Relaxed structures: Mg2Ag3In

Films of Mg2Ag3In with (010) faces were cut to different thicknesses. Each has the bulk's composition, and bare surfaces. Indices refer to the conventional cell of the ordered crystal (Cmmm). On the cubic axes of the simpler crystal in which Mg and In aren't told apart, (010) is of the type {110}. The in-plane lattice was held at the bulk's, and all atoms relaxed.

The (010) surface of Mg2Ag3In (Cmmm), 6.9 Å film, relaxed in r2SCAN:
12
Lattice="6.5786 0 0 0 4.7482 0 0 0 17.6039" pbc="T T F"
Mg 0 0 6.385
In 3.289 0 6.378
Ag 1.575 2.374 6.494
Ag 5.003 2.374 6.494
Ag 1.59 0 8.802
Ag 4.988 0 8.802
Mg 0 2.374 8.802
Mg 3.289 2.374 8.802
Ag 1.575 2.374 11.109
Ag 5.003 2.374 11.109
Mg 0 0 11.218
In 3.289 0 11.226

The (010) surface of Mg2Ag3In (Cmmm), 6.9 Å film, relaxed in PBEsol:
12
Lattice="6.5198 0 0 0 4.7174 0 0 0 17.6039" pbc="T T F"
Mg 0 0 6.382
In 3.26 0 6.387
Ag 1.571 2.359 6.512
Ag 4.949 2.359 6.512
Ag 1.577 0 8.802
Ag 4.943 0 8.802
Mg 0 2.359 8.802
Mg 3.26 2.359 8.802
Ag 1.571 2.359 11.092
Ag 4.949 2.359 11.092
Mg 0 0 11.222
In 3.26 0 11.217

The (010) surface of Mg2Ag3In (Cmmm), 13.9 Å film, relaxed in r2SCAN:
24
Lattice="6.5786 0 0 0 4.7482 0 0 0 24.5382" pbc="T T F"
Mg 0 0 6.282
In 3.289 0 6.281
Ag 1.592 2.374 6.435
Ag 4.986 2.374 6.435
Ag 1.573 0 8.677
Ag 5.005 0 8.677
Mg 0 2.374 8.723
Mg 3.289 2.374 8.706
Mg 0 0 11.031
In 3.289 0 10.989
Ag 1.579 2.374 11.116
Ag 4.999 2.374 11.116
Ag 1.579 0 13.422
Ag 4.999 0 13.422
Mg 0 2.374 13.507
In 3.289 2.374 13.549
Mg 0 0 15.815
Mg 3.289 0 15.832
Ag 1.573 2.374 15.862
Ag 5.005 2.374 15.862
Ag 1.592 0 18.103
Ag 4.986 0 18.103
Mg 0 2.374 18.256
In 3.289 2.374 18.257

The (010) surface of Mg2Ag3In (Cmmm), 13.9 Å film, relaxed in PBEsol:
24
Lattice="6.5198 0 0 0 4.7174 0 0 0 24.5382" pbc="T T F"
Mg 0 0 6.279
In 3.26 0 6.302
Ag 1.584 2.359 6.487
Ag 4.936 2.359 6.487
Ag 1.554 0 8.669
Ag 4.966 0 8.669
Mg 3.26 2.359 8.745
Mg 0 2.359 8.766
Mg 0 0 11.022
In 3.26 0 10.975
Ag 1.573 2.359 11.151
Ag 4.947 2.359 11.151
Ag 1.573 0 13.387
Ag 4.947 0 13.387
Mg 0 2.359 13.516
In 3.26 2.359 13.564
Mg 0 0 15.772
Mg 3.26 0 15.793
Ag 1.554 2.359 15.869
Ag 4.966 2.359 15.869
Ag 1.584 0 18.051
Ag 4.936 0 18.051
In 3.26 2.359 18.236
Mg 0 2.359 18.259

The (010) surface of Mg2Ag3In (Cmmm), 20.8 Å film, relaxed in r2SCAN:
36
Lattice="6.5786 0 0 0 4.7482 0 0 0 31.4725" pbc="T T F"
In 3.289 0 6.117
Mg 0 0 6.18
Ag 1.607 2.374 6.292
Ag 4.972 2.374 6.292
Ag 1.6 0 8.573
Ag 4.979 0 8.573
Mg 0 2.374 8.584
Mg 3.289 2.374 8.57
Mg 0 0 10.928
In 3.289 0 10.906
Ag 1.588 2.374 10.976
Ag 4.991 2.374 10.976
Ag 1.58 0 13.35
Ag 4.999 0 13.35
Mg 0 2.374 13.361
In 3.289 2.374 13.433
Mg 0 0 15.736
Mg 3.289 0 15.736
Ag 1.553 2.374 15.736
Ag 5.026 2.374 15.736
In 3.289 2.374 18.04
Ag 1.58 0 18.123
Ag 4.999 0 18.123
Mg 0 2.374 18.112
Mg 0 0 20.545
Ag 1.588 2.374 20.497
Ag 4.991 2.374 20.497
In 3.289 0 20.566
Ag 1.6 0 22.9
Ag 4.979 0 22.9
Mg 0 2.374 22.889
Mg 3.289 2.374 22.902
Ag 1.607 2.374 25.181
Ag 4.972 2.374 25.181
Mg 0 0 25.293
In 3.289 0 25.356

The (010) surface of Mg2Ag3In (Cmmm), 20.8 Å film, relaxed in PBEsol:
36
Lattice="6.5198 0 0 0 4.7174 0 0 0 31.4725" pbc="T T F"
Mg 0 0 6.203
In 3.26 0 6.17
Ag 1.601 2.359 6.363
Ag 4.919 2.359 6.363
Ag 1.578 0 8.596
Ag 4.941 0 8.596
Mg 0 2.359 8.642
Mg 3.26 2.359 8.633
In 3.26 0 10.92
Mg 0 0 10.954
Ag 1.58 2.359 11.023
Ag 4.94 2.359 11.023
Ag 1.573 0 13.355
Ag 4.947 0 13.355
Mg 0 2.359 13.38
In 3.26 2.359 13.448
Mg 0 0 15.736
Mg 3.26 0 15.736
Ag 1.543 2.359 15.736
Ag 4.976 2.359 15.736
In 3.26 2.359 18.024
Ag 1.573 0 18.117
Ag 4.947 0 18.117
Mg 0 2.359 18.093
Ag 1.58 2.359 20.45
Ag 4.94 2.359 20.45
Mg 0 0 20.519
In 3.26 0 20.552
Mg 0 2.359 22.831
Mg 3.26 2.359 22.84
Ag 1.578 0 22.876
Ag 4.941 0 22.876
Ag 1.601 2.359 25.109
Ag 4.919 2.359 25.109
Mg 0 0 25.269
In 3.26 0 25.303
